Crystal record: SrPdNiBiSb (P4/nmm)

SrPdNiBiSb was derived from SrRhNiSb2 (P4/nmm) by making a 1 + 1 superlattice of Sb and Bi (110) planes (on the ordered crystal's own axes), then replacing Rh by Pd.

Structure relaxed by r2SCAN in the program VASP. Also run on that structure: SG4 (VASP). Relaxed separately: PBEsol (VASP) and the machine-learned potential PET-OMat-S.

Computing times, on virtual CPUs of a shared Intel Xeon server
Method | k-points | One run
r2SCAN (VASP) | 8×8×3 | not given
PBEsol (VASP) | 8×8×3 | not given
SG4 (VASP) | 8×8×3 | not given
SCAN (VASP) | 8×8×3 | not given
PET-OMat-S | n/a | under 1 s on 1 CPU
PBEsol+DMFT (w2dynamics) | 8×8×4 | 20 min on 8 CPUs
One run is the wall time to compute the 10-atom cell from scratch, at fixed geometry with those k-points, plus any analysis of its bands, orbitals and charges, which differs between methods. DMFT's k-points and times are for primitive cells, which can have fewer atoms, and one run covers its bands and all the iterations of its loop.

The properties listed below are for a state with no moment on Ni. Optical values are for the mean permittivity over polarisations, from direct transitions, broadened by 0.1 eV or more, and lack excitons, local fields and phonons. They have a k-mesh of their own (12×12×4), which can leave them a few per cent off. Free electrons have Gaussian fillings of 0.2 eV here, and an assumed damping of 0.1 eV. In tests on known metals, the reflectance of orange or red light was typically 5 points off, but up to 30 in coloured ones such as copper and gold. In tests on known crystals, the index and extinction at 193 nm were typically 0.1 off, and at times 0.6. SG4 is a GGA for solids, built on the semiclassical atom's expansion to fourth order. The density of states is a broadened average over interpolated bands, and can be 20% or more from the value at the Fermi level itself.

Tetragonal, P4/nmm (No. 129, origin choice 1), with a = 4.693 Å, c = 10.379 Å
Ni 2c (1/2, 0, 0.3735)
Sr 2c (0, 1/2, 0.2369)
Pd 2a (0, 0, 0)
Bi 2b (0, 0, 1/2)
Sb 2c (1/2, 0, 0.1340)

At 0 K, PET-OMat-S finds no imaginary vibration in a supercell of 40 atoms.

Property | r2SCAN | PBEsol | PET-OMat-S | SG4
Formation energy (eV/atom) | −0.622 | −0.600 | −0.565 | n/a
Volume per atom (Å³) | 22.86 | 22.25 | 23.28 | n/a
Reflectance at 589 nm (%) | 47.7 | 41.6 | n/a | 39.0
Refractive index at 589 nm | 1.45 | 1.71 | n/a | 1.82
Extinction coefficient at 193 nm | 1.90 | 2.03 | n/a | 1.96
Bulk modulus (GPa) | n/a | n/a | 68 | n/a
Density of states at E_F (states/eV per atom) | 0.51 | 0.53 | n/a | 0.54

It has no band gap in r2SCAN. Dynamical mean-field theory (PBEsol+DMFT in w2dynamics; U = 8.5 eV and J = 0.93 eV on Ni d; U = 5.1 eV and J = 0.7 eV on Pd d; a static U of 2 eV on Sb p) describes the paramagnet at 600 K. Such results depend on U and J, and some true Mott insulators stay metals. The paramagnet is a Fermi liquid. It has a mass enhancement of 1.2 and no large unscreened d moment.